Relaxed structures: MgIr2Sn2

Biaxial strain was applied to MgIr2Sn2 in the (11-20) plane. Positive strain is tensile. Indices refer to the conventional cell of the ordered crystal (P-3m1). The atoms and the rest of the lattice relaxed, so that the only stress is the imposed one.

MgIr2Sn2 (P-3m1), relaxed in HISS+SOC (our DFT code):
{"group": "P-3m1", "cell": {"a": 4.45, "c": 5.364}, "sites": [["Ir", "2d", "1/3", "2/3", 0.1693], ["Mg", "1a", 0, 0, 0], ["Sn", "2d", "1/3", "2/3", 0.6629]]}

MgIr2Sn2 (P-3m1), -1.5% biaxial strain in the (11-20) plane, relaxed in r2SCAN (our DFT code):
{"group": "C2/m", "cell": {"a": 7.626, "b": 4.536, "c": 5.352, "beta": 90.0}, "sites": [["Ir", "4i", 0.1659, 0.5, 0.8283], ["Mg", "2a", 0, 0, 0], ["Sn", "4i", 0.1702, 0.5, 0.335]]}

MgIr2Sn2 (P-3m1), -1.5% biaxial strain in the (11-20) plane, relaxed in PBEsol (our DFT code):
{"group": "C2/m", "cell": {"a": 7.607, "b": 4.526, "c": 5.332, "beta": 90.0}, "sites": [["Ir", "4i", 0.1656, 0.5, 0.8296], ["Mg", "2a", 0, 0, 0], ["Sn", "4i", 0.1704, 0.5, 0.3357]]}

MgIr2Sn2 (P-3m1), -1.5% biaxial strain in the (11-20) plane, relaxed in OFR2 (VASP):
{"group": "C2/m", "cell": {"a": 7.594, "b": 4.521, "c": 5.339, "beta": 90.0}, "sites": [["Ir", "4i", 0.1657, 0.5, 0.828], ["Mg", "2a", 0, 0, 0], ["Sn", "4i", 0.1705, 0.5, 0.3347]]}

MgIr2Sn2 (P-3m1), -1.5% biaxial strain in the (11-20) plane, relaxed in HISS+SOC (our DFT code):
{"group": "C2/m", "cell": {"a": 7.59, "b": 4.51, "c": 5.284, "beta": 90.0}, "sites": [["Ir", "4i", 0.166, 0.5, 0.8323], ["Mg", "2a", 0, 0, 0], ["Sn", "4i", 0.1698, 0.5, 0.3378]]}

MgIr2Sn2 (P-3m1), -1.5% biaxial strain in the (11-20) plane, relaxed in HSE06 (our DFT code):
{"group": "C2/m", "cell": {"a": 7.615, "b": 4.526, "c": 5.315, "beta": 90.0}, "sites": [["Ir", "4i", 0.166, 0.5, 0.8306], ["Mg", "2a", 0, 0, 0], ["Sn", "4i", 0.1699, 0.5, 0.3367]]}

MgIr2Sn2 (P-3m1), -0.75% biaxial strain in the (11-20) plane, relaxed in r2SCAN (our DFT code):
{"group": "C2/m", "cell": {"a": 7.684, "b": 4.503, "c": 5.392, "beta": 90.0}, "sites": [["Ir", "4i", 0.1663, 0.5, 0.8275], ["Mg", "2a", 0, 0, 0], ["Sn", "4i", 0.1684, 0.5, 0.3347]]}

MgIr2Sn2 (P-3m1), -0.75% biaxial strain in the (11-20) plane, relaxed in PBEsol (our DFT code):
{"group": "C2/m", "cell": {"a": 7.665, "b": 4.492, "c": 5.373, "beta": 90.0}, "sites": [["Ir", "4i", 0.1661, 0.5, 0.8288], ["Mg", "2a", 0, 0, 0], ["Sn", "4i", 0.1685, 0.5, 0.3354]]}

MgIr2Sn2 (P-3m1), -0.75% biaxial strain in the (11-20) plane, relaxed in OFR2 (VASP):
{"group": "C2/m", "cell": {"a": 7.652, "b": 4.486, "c": 5.379, "beta": 90.0}, "sites": [["Ir", "4i", 0.1661, 0.5, 0.8272], ["Mg", "2a", 0, 0, 0], ["Sn", "4i", 0.1687, 0.5, 0.3345]]}

MgIr2Sn2 (P-3m1), -0.75% biaxial strain in the (11-20) plane, relaxed in HISS+SOC (our DFT code):
{"group": "C2/m", "cell": {"a": 7.648, "b": 4.48, "c": 5.324, "beta": 90.0}, "sites": [["Ir", "4i", 0.1663, 0.5, 0.8315], ["Mg", "2a", 0, 0, 0], ["Sn", "4i", 0.1682, 0.5, 0.3374]]}

MgIr2Sn2 (P-3m1), -0.75% biaxial strain in the (11-20) plane, relaxed in HSE06 (our DFT code):
{"group": "C2/m", "cell": {"a": 7.673, "b": 4.495, "c": 5.356, "beta": 90.0}, "sites": [["Ir", "4i", 0.1664, 0.5, 0.8298], ["Mg", "2a", 0, 0, 0], ["Sn", "4i", 0.1682, 0.5, 0.3363]]}

MgIr2Sn2 (P-3m1), +0.75% biaxial strain in the (11-20) plane, relaxed in r2SCAN (our DFT code):
{"group": "C2/m", "cell": {"a": 7.8, "b": 4.438, "c": 5.474, "beta": 90.0}, "sites": [["Ir", "4i", 0.1671, 0.5, 0.8255], ["Mg", "2a", 0, 0, 0], ["Sn", "4i", 0.165, 0.5, 0.3342]]}

MgIr2Sn2 (P-3m1), +0.75% biaxial strain in the (11-20) plane, relaxed in PBEsol (our DFT code):
{"group": "C2/m", "cell": {"a": 7.781, "b": 4.426, "c": 5.454, "beta": 90.0}, "sites": [["Ir", "4i", 0.1672, 0.5, 0.8269], ["Mg", "2a", 0, 0, 0], ["Sn", "4i", 0.1649, 0.5, 0.3348]]}

MgIr2Sn2 (P-3m1), +0.75% biaxial strain in the (11-20) plane, relaxed in OFR2 (VASP):
{"group": "C2/m", "cell": {"a": 7.767, "b": 4.418, "c": 5.461, "beta": 90.0}, "sites": [["Ir", "4i", 0.1672, 0.5, 0.8253], ["Mg", "2a", 0, 0, 0], ["Sn", "4i", 0.1648, 0.5, 0.334]]}

MgIr2Sn2 (P-3m1), +0.75% biaxial strain in the (11-20) plane, relaxed in HISS+SOC (our DFT code):
{"group": "C2/m", "cell": {"a": 7.764, "b": 4.42, "c": 5.405, "beta": 90.0}, "sites": [["Ir", "4i", 0.167, 0.5, 0.8298], ["Mg", "2a", 0, 0, 0], ["Sn", "4i", 0.1652, 0.5, 0.3368]]}

MgIr2Sn2 (P-3m1), +0.75% biaxial strain in the (11-20) plane, relaxed in HSE06 (our DFT code):
{"group": "C2/m", "cell": {"a": 7.789, "b": 4.432, "c": 5.437, "beta": 90.0}, "sites": [["Ir", "4i", 0.1669, 0.5, 0.8281], ["Mg", "2a", 0, 0, 0], ["Sn", "4i", 0.1652, 0.5, 0.3358]]}

MgIr2Sn2 (P-3m1), +1.5% biaxial strain in the (11-20) plane, relaxed in r2SCAN (our DFT code):
{"group": "C2/m", "cell": {"a": 7.858, "b": 4.405, "c": 5.515, "beta": 90.0}, "sites": [["Ir", "4i", 0.1675, 0.5, 0.8244], ["Mg", "2a", 0, 0, 0], ["Sn", "4i", 0.1634, 0.5, 0.334]]}

MgIr2Sn2 (P-3m1), +1.5% biaxial strain in the (11-20) plane, relaxed in PBEsol (our DFT code):
{"group": "C2/m", "cell": {"a": 7.838, "b": 4.393, "c": 5.494, "beta": 90.0}, "sites": [["Ir", "4i", 0.1678, 0.5, 0.8259], ["Mg", "2a", 0, 0, 0], ["Sn", "4i", 0.1631, 0.5, 0.3346]]}

MgIr2Sn2 (P-3m1), +1.5% biaxial strain in the (11-20) plane, relaxed in OFR2 (VASP):
{"group": "C2/m", "cell": {"a": 7.825, "b": 4.389, "c": 5.501, "beta": 90.0}, "sites": [["Ir", "4i", 0.1676, 0.5, 0.8242], ["Mg", "2a", 0, 0, 0], ["Sn", "4i", 0.1632, 0.5, 0.3337]]}

MgIr2Sn2 (P-3m1), +1.5% biaxial strain in the (11-20) plane, relaxed in HISS+SOC (our DFT code):
{"group": "C2/m", "cell": {"a": 7.822, "b": 4.389, "c": 5.445, "beta": 90.0}, "sites": [["Ir", "4i", 0.1673, 0.5, 0.8289], ["Mg", "2a", 0, 0, 0], ["Sn", "4i", 0.1638, 0.5, 0.3367]]}

MgIr2Sn2 (P-3m1), +1.5% biaxial strain in the (11-20) plane, relaxed in HSE06 (our DFT code):
{"group": "C2/m", "cell": {"a": 7.847, "b": 4.4, "c": 5.477, "beta": 90.0}, "sites": [["Ir", "4i", 0.1672, 0.5, 0.8271], ["Mg", "2a", 0, 0, 0], ["Sn", "4i", 0.1637, 0.5, 0.3356]]}

MgIr2Sn2 (P-3m1), +1.5% biaxial strain in the (11-20) plane, other dimensions held, relaxed in r2SCAN (our DFT code):
{"group": "C2/m", "cell": {"a": 7.858, "b": 4.47, "c": 5.515, "beta": 90.0}, "sites": [["Ir", "4i", 0.1671, 0.5, 0.8237], ["Mg", "2a", 0, 0, 0], ["Sn", "4i", 0.165, 0.5, 0.3329]]}

MgIr2Sn2 (P-3m1), +1.5% biaxial strain in the (11-20) plane, other dimensions held, relaxed in PBEsol (our DFT code):
{"group": "C2/m", "cell": {"a": 7.838, "b": 4.459, "c": 5.494, "beta": 90.0}, "sites": [["Ir", "4i", 0.1673, 0.5, 0.8252], ["Mg", "2a", 0, 0, 0], ["Sn", "4i", 0.1649, 0.5, 0.3335]]}

MgIr2Sn2 (P-3m1), +1.5% biaxial strain in the (11-20) plane, other dimensions held, relaxed in OFR2 (VASP):
{"group": "C2/m", "cell": {"a": 7.825, "b": 4.451, "c": 5.501, "beta": 90.0}, "sites": [["Ir", "4i", 0.1671, 0.5, 0.8235], ["Mg", "2a", 0, 0, 0], ["Sn", "4i", 0.165, 0.5, 0.3326]]}

MgIr2Sn2 (P-3m1), +1.5% biaxial strain in the (11-20) plane, other dimensions held, relaxed in HISS+SOC (our DFT code):
{"group": "C2/m", "cell": {"a": 7.822, "b": 4.449, "c": 5.445, "beta": 90.0}, "sites": [["Ir", "4i", 0.167, 0.5, 0.8285], ["Mg", "2a", 0, 0, 0], ["Sn", "4i", 0.1652, 0.5, 0.3358]]}

MgIr2Sn2 (P-3m1), +1.5% biaxial strain in the (11-20) plane, other dimensions held, relaxed in HSE06 (our DFT code):
{"group": "C2/m", "cell": {"a": 7.847, "b": 4.464, "c": 5.477, "beta": 90.0}, "sites": [["Ir", "4i", 0.167, 0.5, 0.8266], ["Mg", "2a", 0, 0, 0], ["Sn", "4i", 0.1652, 0.5, 0.3346]]}
